Relaxed structures: InGa5As6

Films of InGa5As6 with (10-10) faces were cut to different thicknesses. Each has the bulk's composition, and bare surfaces. Indices refer to the conventional cell of the ordered crystal (P31m). On the hexagonal axes of the simpler crystal in which Ga and In aren't told apart, (10-10) is of the type {11-20}. The in-plane lattice was held at the bulk's, and all atoms relaxed.

The (10-10) surface of InGa5As6 (P31m), 6.1 Å film, relaxed in PBEsol (VASP):
12
Lattice="6.6537 0 0 0 6.997 0 0 0 17.2609" pbc="T T F"
As 4.226 2.412 6.258
As 0.897 6.858 6.426
Ga 3.188 0.376 7
Ga 6.473 1.948 6.997
In 3.464 3.378 8.63
As 0.8 3.525 8.63
As 4.307 5.914 8.63
Ga 0.161 5.978 8.63
Ga 3.188 0.376 10.261
Ga 6.473 1.948 10.264
As 0.897 6.858 10.835
As 4.226 2.412 11.003

The (10-10) surface of InGa5As6 (P31m), 12.1 Å film, relaxed in PBEsol (VASP):
24
Lattice="6.6537 0 0 0 6.997 0 0 0 23.3206" pbc="T T F"
As 4.195 2.38 6.208
As 0.862 6.901 6.474
Ga 3.14 0.41 7.072
Ga 6.397 1.95 7.077
In 3.379 3.444 8.487
Ga 0.074 5.911 8.585
As 4.251 5.923 8.631
As 0.745 3.521 8.65
As 0.915 6.991 10.643
Ga 0.057 2.312 10.703
As 4.243 2.266 10.695
Ga 3.388 6.97 10.687
Ga 3.388 3.472 12.634
Ga 0.057 5.81 12.618
As 4.243 5.765 12.626
As 0.915 3.492 12.677
As 0.745 0.022 14.67
Ga 0.074 2.413 14.735
As 4.251 2.425 14.689
In 3.379 6.943 14.833
Ga 3.14 3.909 16.248
Ga 6.397 5.448 16.243
As 0.862 3.402 16.847
As 4.195 5.879 17.112

The (10-10) surface of InGa5As6 (P31m), 18.2 Å film, relaxed in PBEsol (VASP):
36
Lattice="6.6537 0 0 0 6.997 0 0 0 29.3804" pbc="T T F"
As 4.181 2.399 6.208
As 0.843 6.905 6.476
Ga 3.125 0.422 7.05
Ga 6.38 1.955 7.08
In 3.365 3.448 8.494
Ga 0.061 5.917 8.593
As 4.237 5.929 8.599
As 0.73 3.523 8.659
Ga 3.367 6.981 10.644
Ga 0.037 2.31 10.708
As 4.223 2.272 10.705
As 0.895 6.989 10.659
Ga 3.363 3.479 12.647
Ga 0.036 5.805 12.642
As 4.232 5.753 12.559
As 0.896 3.493 12.686
Ga 0.03 2.35 14.69
As 4.226 2.451 14.69
As 0.728 6.986 14.69
In 3.354 6.987 14.69
As 0.896 3.493 16.694
Ga 3.363 3.479 16.733
Ga 0.036 5.805 16.739
As 4.232 5.753 16.821
Ga 0.037 2.31 18.673
As 4.223 2.272 18.675
As 0.895 6.989 18.721
Ga 3.367 6.981 18.736
As 0.73 3.523 20.721
Ga 0.061 5.917 20.787
As 4.237 5.929 20.781
In 3.365 3.448 20.886
Ga 3.125 0.422 22.33
Ga 6.38 1.955 22.3
As 0.843 6.905 22.904
As 4.181 2.399 23.173
